Relaxed structures: Y2O2S

Films of Y2O2S with (11-20) faces were cut to different thicknesses. Each has the bulk's composition, and bare surfaces. Indices refer to the conventional cell of the ordered crystal (P-3m1). The in-plane lattice was held at the bulk's, and all atoms relaxed.

The (11-20) surface of Y2O2S (P-3m1), 3.8 Å film, relaxed in PBE (VASP):
10
Lattice="6.6185 0 0 0 6.5889 0 0 0 14.9021" pbc="T T F"
S 0 3.294 6.399
O 2.515 1.049 6.527
O 4.104 5.54 6.527
Y 4.734 1.06 6.767
Y 1.885 5.529 6.767
Y 1.885 2.234 8.135
Y 4.734 4.355 8.135
O 4.104 2.246 8.375
O 2.515 4.343 8.375
S 0 0 8.503

The (11-20) surface of Y2O2S (P-3m1), 5.7 Å film, relaxed in PBE (VASP):
15
Lattice="6.6185 0 0 0 6.5889 0 0 0 16.8041" pbc="T T F"
S 0 3.294 6.378
O 2.469 1.029 6.591
Y 4.63 1.086 6.623
Y 1.988 5.503 6.623
O 4.149 5.56 6.591
S 0 0 8.402
Y 1.761 2.211 8.402
O 4.16 2.2 8.402
O 2.458 4.389 8.402
Y 4.858 4.378 8.402
O 2.469 1.029 10.213
Y 4.63 1.086 10.181
Y 1.988 5.503 10.181
O 4.149 5.56 10.213
S 0 3.294 10.426

The (11-20) surface of Y2O2S (P-3m1), 7.6 Å film, relaxed in PBE (VASP):
20
Lattice="6.6185 0 0 0 6.5889 0 0 0 18.7062" pbc="T T F"
S 0 3.294 6.377
O 2.504 1.045 6.577
O 4.114 5.544 6.577
Y 4.673 1.081 6.679
Y 1.946 5.508 6.679
Y 1.832 2.209 8.301
Y 4.787 4.38 8.301
S 0 0 8.365
O 4.184 2.198 8.445
O 2.435 4.39 8.445
O 2.435 1.096 10.262
S 0 3.294 10.341
O 4.184 5.493 10.262
Y 4.787 1.085 10.406
Y 1.832 5.504 10.406
Y 1.946 2.213 12.027
Y 4.673 4.376 12.027
O 4.114 2.25 12.129
O 2.504 4.339 12.129
S 0 0 12.329
